Relaxed structures: Zr2WReS8

Shear strain was applied to Zr2WReS8 between [100] and [001]. The strain is the decrease of the right angle between them, in hundredths of a radian. Indices refer to the conventional cell of the ordered crystal (Pmm2). Only the atoms relaxed in the strained cells.

Zr2WReS8 (Pmm2), relaxed in r2SCAN+rVV10 (VASP):
{"group": "Pmm2", "cell": {"a": 3.315, "b": 12.329, "c": 5.863}, "sites": [["Re", "1c", 0.5, 0, 0.1583], ["S", "2g", 0, 0.1218, 0.3104], ["S", "2g", 0, 0.3772, 0.6848], ["S", "2h", 0.5, 0.1289, 0.8491], ["S", "2h", 0.5, 0.3686, 0.1555], ["W", "1d", 0.5, 0.5, 0.848], ["Zr", "1a", 0, 0, 0.6732], ["Zr", "1b", 0, 0.5, 0.3211]]}

Zr2WReS8 (Pmm2), relaxed in vdW-DF3-opt2 (Quantum ESPRESSO):
{"group": "Pmm2", "cell": {"a": 3.304, "b": 12.175, "c": 5.837}, "sites": [["Re", "1c", 0.5, 0, 0.1577], ["S", "2g", 0, 0.1244, 0.3102], ["S", "2g", 0, 0.374, 0.6856], ["S", "2h", 0.5, 0.1314, 0.8485], ["S", "2h", 0.5, 0.3666, 0.1561], ["W", "1d", 0.5, 0.5, 0.8441], ["Zr", "1a", 0, 0, 0.672], ["Zr", "1b", 0, 0.5, 0.3255]]}

Zr2WReS8 (Pmm2), +1.5% shear strain between [100] and [001], relaxed in r2SCAN+rVV10 (VASP):
{"group": "Pm", "cell": {"a": 3.315, "b": 12.329, "c": 5.864, "beta": 90.86}, "sites": [["Re", "1a", 0.4967, 0, 0.8418], ["S", "2c", 0.006, 0.3772, 0.3153], ["S", "2c", 0.4992, 0.3686, 0.8446], ["S", "2c", 0.501, 0.1289, 0.1509], ["S", "2c", 0.9943, 0.1218, 0.6896], ["W", "1b", 0.501, 0.5, 0.1519], ["Zr", "1a", 0.0033, 0, 0.3268], ["Zr", "1b", 0.9979, 0.5, 0.6789]]}

Zr2WReS8 (Pmm2), +1.5% shear strain between [100] and [001], relaxed in rev-vdW-DF2 (VASP):
{"group": "Pm", "cell": {"a": 3.309, "b": 12.21, "c": 5.846, "beta": 90.86}, "sites": [["Re", "1a", 0.4964, 0, 0.8407], ["S", "2c", 0.0063, 0.3741, 0.3151], ["S", "2c", 0.4995, 0.3675, 0.8459], ["S", "2c", 0.5008, 0.1311, 0.1505], ["S", "2c", 0.9938, 0.1242, 0.6881], ["W", "1b", 0.5008, 0.5, 0.1592], ["Zr", "1a", 0.0034, 0, 0.3267], ["Zr", "1b", 0.9986, 0.5, 0.674]]}

Zr2WReS8 (Pmm2), +1.5% shear strain between [100] and [001], relaxed in vdW-DF3-opt2 (Quantum ESPRESSO):
{"group": "Pm", "cell": {"a": 3.304, "b": 12.168, "c": 5.837, "beta": 90.86}, "sites": [["Re", "1a", 0.4969, 0, 0.8421], ["S", "2c", 0.0059, 0.3738, 0.3145], ["S", "2c", 0.4989, 0.3668, 0.8444], ["S", "2c", 0.5013, 0.1315, 0.1512], ["S", "2c", 0.9943, 0.1245, 0.6895], ["W", "1b", 0.5005, 0.5, 0.1571], ["Zr", "1a", 0.0037, 0, 0.3277], ["Zr", "1b", 0.998, 0.5, 0.6738]]}

Zr2WReS8 (Pmm2), +3% shear strain between [100] and [001], relaxed in r2SCAN+rVV10 (VASP):
{"group": "Pm", "cell": {"a": 3.315, "b": 12.329, "c": 5.864, "beta": 91.72}, "sites": [["Re", "1a", 0.4936, 0, 0.8419], ["S", "2c", 0.0119, 0.3772, 0.3151], ["S", "2c", 0.4981, 0.3686, 0.8446], ["S", "2c", 0.5024, 0.1289, 0.151], ["S", "2c", 0.9887, 0.1218, 0.6896], ["W", "1b", 0.5015, 0.5, 0.1518], ["Zr", "1a", 0.007, 0, 0.327], ["Zr", "1b", 0.9957, 0.5, 0.6785]]}

Zr2WReS8 (Pmm2), +3% shear strain between [100] and [001], relaxed in rev-vdW-DF2 (VASP):
{"group": "Pm", "cell": {"a": 3.309, "b": 12.21, "c": 5.847, "beta": 91.72}, "sites": [["Re", "1a", 0.4944, 0, 0.8441], ["S", "2c", 0.0107, 0.3741, 0.312], ["S", "2c", 0.4975, 0.3675, 0.8428], ["S", "2c", 0.5032, 0.1312, 0.1536], ["S", "2c", 0.9894, 0.1242, 0.6912], ["W", "1b", 0.5011, 0.5, 0.1558], ["Zr", "1a", 0.0081, 0, 0.3298], ["Zr", "1b", 0.9947, 0.5, 0.6708]]}

Zr2WReS8 (Pmm2), +3% shear strain between [100] and [001], relaxed in vdW-DF3-opt2 (Quantum ESPRESSO):
{"group": "Pm", "cell": {"a": 3.305, "b": 12.168, "c": 5.838, "beta": 91.72}, "sites": [["Re", "1a", 0.4931, 0, 0.842], ["S", "2c", 0.0122, 0.3738, 0.3147], ["S", "2c", 0.4987, 0.3667, 0.8446], ["S", "2c", 0.5019, 0.1315, 0.151], ["S", "2c", 0.9881, 0.1245, 0.6893], ["W", "1b", 0.5021, 0.5, 0.1568], ["Zr", "1a", 0.0067, 0, 0.3277], ["Zr", "1b", 0.9963, 0.5, 0.6742]]}

Zr2WReS8 (Pmm2), +4.5% shear strain between [100] and [001], relaxed in r2SCAN+rVV10 (VASP):
{"group": "Pm", "cell": {"a": 3.316, "b": 12.329, "c": 5.865, "beta": 92.58}, "sites": [["Re", "1a", 0.49, 0, 0.842], ["S", "2c", 0.0182, 0.3772, 0.3152], ["S", "2c", 0.4975, 0.3687, 0.8449], ["S", "2c", 0.5032, 0.1289, 0.1509], ["S", "2c", 0.9825, 0.1217, 0.6894], ["W", "1b", 0.5032, 0.5, 0.1518], ["Zr", "1a", 0.0103, 0, 0.327], ["Zr", "1b", 0.9937, 0.5, 0.6784]]}

Zr2WReS8 (Pmm2), +4.5% shear strain between [100] and [001], relaxed in rev-vdW-DF2 (VASP):
{"group": "Pm", "cell": {"a": 3.309, "b": 12.21, "c": 5.848, "beta": 92.58}, "sites": [["Re", "1a", 0.4911, 0, 0.8442], ["S", "2c", 0.0166, 0.3742, 0.3121], ["S", "2c", 0.4966, 0.3674, 0.843], ["S", "2c", 0.5045, 0.1312, 0.1536], ["S", "2c", 0.9835, 0.1242, 0.691], ["W", "1b", 0.5024, 0.5, 0.1557], ["Zr", "1a", 0.0119, 0, 0.3298], ["Zr", "1b", 0.9923, 0.5, 0.6708]]}

Zr2WReS8 (Pmm2), +4.5% shear strain between [100] and [001], relaxed in vdW-DF3-opt2 (Quantum ESPRESSO):
{"group": "Pm", "cell": {"a": 3.305, "b": 12.168, "c": 5.839, "beta": 92.58}, "sites": [["Re", "1a", 0.4896, 0, 0.8421], ["S", "2c", 0.0183, 0.3738, 0.3146], ["S", "2c", 0.498, 0.3668, 0.8448], ["S", "2c", 0.503, 0.1315, 0.151], ["S", "2c", 0.982, 0.1244, 0.6892], ["W", "1b", 0.5036, 0.5, 0.1571], ["Zr", "1a", 0.0103, 0, 0.3277], ["Zr", "1b", 0.9941, 0.5, 0.6737]]}
